Relaxed structures: Na3Ca3InP4

In Na3Ca3InP4, one Na atom in 12 was replaced by Li or Sr. All runs used one cell of 44 atoms, in which the atoms and the lattice relaxed.

Li substituting for Na in Na3Ca3InP4 (P63mc), 1 in 12, relaxed in r2SCAN:
44
Lattice="9.3596 -0.0707 0.0056 -4.741 8.0704 -0.0056 0.0085 -0.0049 14.1965" pbc="T T T"
Na -0.018 2.131 0.037
Na 2.764 6.95 0.037
Li -2.697 6.89 0.084
Ca 4.68 0.374 1.163
Ca 2.739 3.752 1.206
Ca 6.635 3.76 1.163
In 0.001 5.333 2.02
P -2.098 6.545 2.753
P 0.001 2.967 2.875
P 2.049 6.515 2.875
P 4.704 2.617 3.002
Na 1.921 1.061 3.544
Na 4.661 5.806 3.544
Na 7.447 1.034 3.59
Ca -1.993 4.243 4.692
Ca -0.052 7.604 4.692
Ca 1.897 4.238 4.761
In 4.63 2.66 5.574
P 2.558 1.492 6.408
P 6.695 1.468 6.421
P 4.605 5.038 6.408
P -0.088 5.384 6.537
Na -0.05 2.204 7.125
Na 2.685 6.941 7.125
Na -2.848 6.977 7.112
Ca 4.625 0.414 8.267
Ca 2.71 3.769 8.309
Ca 6.572 3.787 8.267
In -0.025 5.347 9.115
P -2.095 6.543 9.935
P 0 2.973 9.968
P 2.044 6.513 9.968
P 4.654 2.646 10.131
Na 7.416 1.052 10.644
Na 1.894 1.048 10.718
Na 4.658 5.836 10.718
Ca -1.982 4.245 11.824
Ca 1.899 4.237 11.823
Ca -0.049 7.594 11.824
In 4.635 2.657 12.716
P 6.724 1.451 13.488
P 2.599 1.374 13.564
P 4.728 5.062 13.564
P -0.042 5.357 13.645

Li substituting for Na in Na3Ca3InP4 (P63mc), 1 in 12, relaxed in PBEsol:
44
Lattice="9.3173 -0.0758 0.0115 -4.7243 8.0311 -0.0115 0.0174 -0.0101 14.0331" pbc="T T T"
Na -0.022 2.116 0.023
Li -2.631 6.822 0.041
Na 2.75 6.916 0.023
Ca 4.663 0.36 1.15
Ca 6.613 3.738 1.15
Ca 2.732 3.726 1.201
In 0.005 5.3 2.004
P -2.086 6.508 2.726
P 0.007 2.947 2.857
P 2.044 6.476 2.857
P 4.692 2.595 2.96
Na 7.407 1.027 3.537
Na 1.922 1.052 3.484
Na 4.643 5.765 3.484
Ca -1.986 4.22 4.632
Ca -0.054 7.565 4.632
Ca 1.893 4.211 4.712
In 4.611 2.642 5.519
P 2.546 1.485 6.35
P 6.664 1.456 6.368
P 4.58 5.008 6.35
P -0.092 5.357 6.451
Na -0.05 2.201 7.028
Na -2.834 6.94 7.008
Na 2.662 6.898 7.028
Ca 4.6 0.405 8.171
Ca 2.698 3.746 8.222
Ca 6.542 3.769 8.171
In -0.022 5.316 9.016
P -2.084 6.507 9.829
P 0.009 2.955 9.87
P 2.039 6.47 9.87
P 4.641 2.624 10.011
Na 7.376 1.045 10.494
Na 1.894 1.04 10.591
Na 4.639 5.795 10.591
Ca -1.979 4.213 11.68
Ca 1.882 4.217 11.695
Ca -0.045 7.563 11.68
In 4.61 2.642 12.585
P 6.696 1.438 13.342
P 2.593 1.353 13.434
P 4.718 5.033 13.434
P -0.069 5.343 13.478

Sr substituting for Na in Na3Ca3InP4 (P63mc), 1 in 12, relaxed in r2SCAN:
44
Lattice="9.3804 0.0703 -0.0159 -4.6293 8.1588 0.0159 -0.0239 0.0138 14.1467" pbc="T T T"
Na 0.014 2.256 0.046
Na 2.804 7.089 0.046
Ca 4.788 0.555 1.206
Ca 6.664 3.805 1.206
Ca 2.739 3.905 1.2
In -0.012 5.493 2.031
P -2.1 6.699 2.834
P -0.035 3.095 2.864
P 2.053 6.712 2.864
P 4.678 2.785 3.003
Na 7.512 1.149 3.626
Na 1.871 1.166 3.571
Na 4.677 6.026 3.571
Ca -1.974 4.361 4.736
Ca 1.948 4.361 4.714
Ca -0.013 7.759 4.736
In 4.71 2.767 5.582
P 2.641 1.54 6.401
P 6.786 1.568 6.409
P 4.738 5.172 6.401
P -0.008 5.491 6.542
Na 0.026 2.217 7.078
Na 2.844 7.098 7.078
Na -2.76 7.079 7.204
Ca 4.736 0.503 8.228
Ca 2.743 3.903 8.239
Ca 6.683 3.876 8.228
In -0.009 5.491 9.125
P 0.031 3.072 9.911
P 2.106 6.666 9.911
P 4.721 2.76 10.05
P -2.053 6.671 10.087
Na 7.611 1.092 10.591
Na 1.959 1.182 10.572
Na 4.707 5.941 10.572
Ca -1.913 4.204 11.736
Ca 0.153 7.784 11.736
Ca 1.966 4.351 11.789
In 4.713 2.765 12.619
P 6.793 1.564 13.441
P 2.607 1.651 13.469
P 4.625 5.146 13.469
P -0.053 5.517 13.585
Sr -2.727 7.061 14.015

Sr substituting for Na in Na3Ca3InP4 (P63mc), 1 in 12, relaxed in PBEsol:
44
Lattice="9.3352 0.0718 -0.0165 -4.6054 8.1204 0.0165 -0.0251 0.0145 13.9605" pbc="T T T"
Na 0.015 2.232 0.043
Na 2.804 7.063 0.043
Ca 4.76 0.55 1.191
Ca 6.634 3.795 1.191
Ca 2.715 3.894 1.178
In -0.013 5.469 2.009
P -2.095 6.671 2.79
P -0.044 3.086 2.851
P 2.035 6.687 2.851
P 4.645 2.78 2.956
Na 1.865 1.168 3.492
Na 4.651 5.993 3.492
Na 7.464 1.152 3.571
Ca 1.941 4.341 4.647
Ca -1.978 4.353 4.674
Ca -0.029 7.728 4.674
In 4.688 2.755 5.521
P 2.631 1.529 6.333
P 6.753 1.563 6.347
P 4.721 5.149 6.333
P -0.011 5.468 6.452
Na 0.027 2.226 6.948
Na 2.815 7.056 6.948
Na -2.751 7.05 7.124
Ca 4.718 0.496 8.122
Ca 2.721 3.89 8.129
Ca 6.659 3.858 8.122
In -0.016 5.471 9.023
P 0.035 3.059 9.789
P 2.098 6.632 9.789
P 4.697 2.75 9.909
P -2.041 6.64 10.009
Na 7.579 1.086 10.419
Na 1.963 1.183 10.411
Na 4.687 5.901 10.411
Ca -1.906 4.165 11.589
Ca 1.963 4.328 11.632
Ca 0.17 7.76 11.589
In 4.684 2.757 12.465
P 2.595 1.636 13.314
P 6.757 1.56 13.272
P 4.61 5.127 13.314
P -0.042 5.486 13.394
Sr -2.683 7.01 13.789

Sr substituting for Na in Na3Ca3InP4 (P63mc), 1 in 12, relaxed in r2SCAN+D4:
44
Lattice="9.3515 0.0722 -0.0167 -4.6132 8.1347 0.0167 -0.0253 0.0146 14.1003" pbc="T T T"
Na 0.014 2.25 0.048
Na 2.797 7.07 0.048
Ca 4.77 0.552 1.203
Ca 6.645 3.799 1.203
Ca 2.724 3.899 1.194
In -0.012 5.478 2.028
P -2.099 6.683 2.822
P -0.037 3.082 2.857
P 2.05 6.698 2.857
P 4.66 2.781 2.993
Na 7.489 1.148 3.613
Na 1.862 1.162 3.558
Na 4.663 6.013 3.558
Ca -1.973 4.349 4.722
Ca 1.947 4.347 4.698
Ca -0.014 7.741 4.722
In 4.695 2.76 5.567
P 2.629 1.533 6.381
P 6.77 1.563 6.387
P 4.725 5.163 6.381
P -0.007 5.475 6.522
Na 0.026 2.212 7.05
Na 2.836 7.078 7.05
Na -2.755 7.062 7.188
Ca 4.724 0.498 8.201
Ca 2.729 3.896 8.21
Ca 6.669 3.867 8.201
In -0.01 5.477 9.101
P 0.031 3.059 9.877
P 2.105 6.65 9.877
P 4.707 2.754 10.015
P -2.05 6.655 10.063
Na 1.958 1.182 10.531
Na 4.693 5.92 10.531
Na 7.597 1.085 10.555
Ca -1.909 4.186 11.7
Ca 1.964 4.337 11.749
Ca 0.159 7.767 11.7
In 4.698 2.759 12.578
P 2.593 1.649 13.423
P 6.775 1.56 13.396
P 4.607 5.136 13.423
P -0.049 5.499 13.54
Sr -2.718 7.041 13.957
